Relaxed structures: ZnGa2O4

A uniaxial stress strained ZnGa2O4 along [111]. Positive strain is tensile. Indices refer to the conventional cell of the ordered crystal (Fd-3m). The atoms and the rest of the lattice relaxed, so that the only stress is the imposed one.

ZnGa2O4 (Fd-3m), +1.2% uniaxial strain along [111], relaxed in PBEsol (VASP):
{"group": "R-3m", "cell": {"a": 5.888, "c": 14.639}, "sites": [["Ga", "3b", 0, 0, 0.5], ["Ga", "9e", 0, 0.5, 0], ["O", "6c", 0, 0, 0.2617], ["O", "18h", 0.0304, 0.5152, 0.2537], ["Zn", "6c", 0, 0, 0.126]]}

ZnGa2O4 (Fd-3m), +2.4% uniaxial strain along [111], relaxed in PBEsol (VASP):
{"group": "R-3m", "cell": {"a": 5.871, "c": 14.813}, "sites": [["Ga", "3a", 0, 0, 0], ["Ga", "9d", 0, 0.5, 0.5], ["O", "6c", 0, 0, 0.2379], ["O", "18h", 0.0303, 0.5152, 0.7537], ["Zn", "6c", 0, 0, 0.373]]}

ZnGa2O4 (Fd-3m), +3.6% uniaxial strain along [111], relaxed in PBEsol (VASP):
{"group": "R-3m", "cell": {"a": 5.856, "c": 14.987}, "sites": [["Ga", "3a", 0, 0, 0], ["Ga", "9d", 0, 0.5, 0.5], ["O", "6c", 0, 0, 0.2375], ["O", "18h", 0.0303, 0.5151, 0.7536], ["Zn", "6c", 0, 0, 0.3721]]}

ZnGa2O4 (Fd-3m), +3.6% uniaxial strain along [111], other dimensions held, relaxed in PBEsol (VASP):
{"group": "R-3m", "cell": {"a": 5.906, "c": 14.987}, "sites": [["Ga", "3b", 0, 0, 0.5], ["Ga", "9e", 0, 0.5, 0], ["O", "6c", 0, 0, 0.2626], ["O", "18h", 0.031, 0.5155, 0.2537], ["Zn", "6c", 0, 0, 0.1271]]}
